Computed properties of Cs2Be2BrCl5 (Cm)

Cs2Be2BrCl5 was built from CsBeCl3 (C2/m) by replacing 16.7% of the Cl by Br in an ordered pattern.

Method
r2SCAN: meta-GGA DFT (our DFT code), gave the structure
HSE06: hybrid DFT (our DFT code), at the r2SCAN geometry
PBEsol: plane-wave DFT (our DFT code), relaxed for itself

Computing times, on virtual CPUs of a shared Intel Xeon server
Method | k-points | One run
r2SCAN (our DFT code) | 4×4×4 | 2 min on 1 CPU
PBEsol (our DFT code) | 4×4×4 | 49 s on 1 CPU
RS-DDH (VASP) | 2×2×3 | not given
HSE06 (our DFT code) | 2×2×3 | 78 s on 1 CPU
One run is the wall time to compute the 10-atom cell from scratch, at fixed geometry with those k-points, plus any analysis of its bands, orbitals and charges, which differs between methods. One run of RS-DDH (VASP) leaves out the run for its permittivity.

The formation energy's elemental references include the Br2 molecule.

Properties
Property | r2SCAN | HSE06 | PBEsol
Band gap (eV) | 6.16 | 6.72 | 5.41
Formation energy (eV/atom) | −1.934 | n/a | −1.740
Volume per atom (Å³) | 29.60 | n/a | 28.68
Mean static permittivity | 5.3 | n/a | 6.0
Bulk modulus (GPa) | n/a | n/a | 11
Harmonic-mean electron mass (m_e) | 0.410 | n/a | 0.388

In r2SCAN the gap is indirect; the valence edge is mainly Br p and Cl p. The hybrid RS-DDH in the program VASP disagrees on the band gap, giving 8.50 eV.

Stability
At 0 K, r2SCAN finds no imaginary vibration at the zone centre. Its r2SCAN energy of mixing from CsBeCl3 and CsBeBr3 in the C2/m structure is +5 meV/atom.

Structure
data_Cs2Be2BrCl5
_symmetry_space_group_name_H-M 'Cm'
_symmetry_Int_Tables_number 8
_cell_length_a 11.497
_cell_length_b 9.07
_cell_length_c 5.68
_cell_angle_alpha 90
_cell_angle_beta 91.33
_cell_angle_gamma 90
loop_
_atom_site_label
_atom_site_fract_x
_atom_site_fract_y
_atom_site_fract_z
Be1 0.0013 0.3418 0.9979
Br1 0.3938 0 0.2118
Cl1 0.5959 0 0.8162
Cl2 0.1032 0.2217 0.2071
Cl3 0.4009 0.2777 0.7842
Cs1 0.1754 0 0.7143
Cs2 0.8242 0 0.2794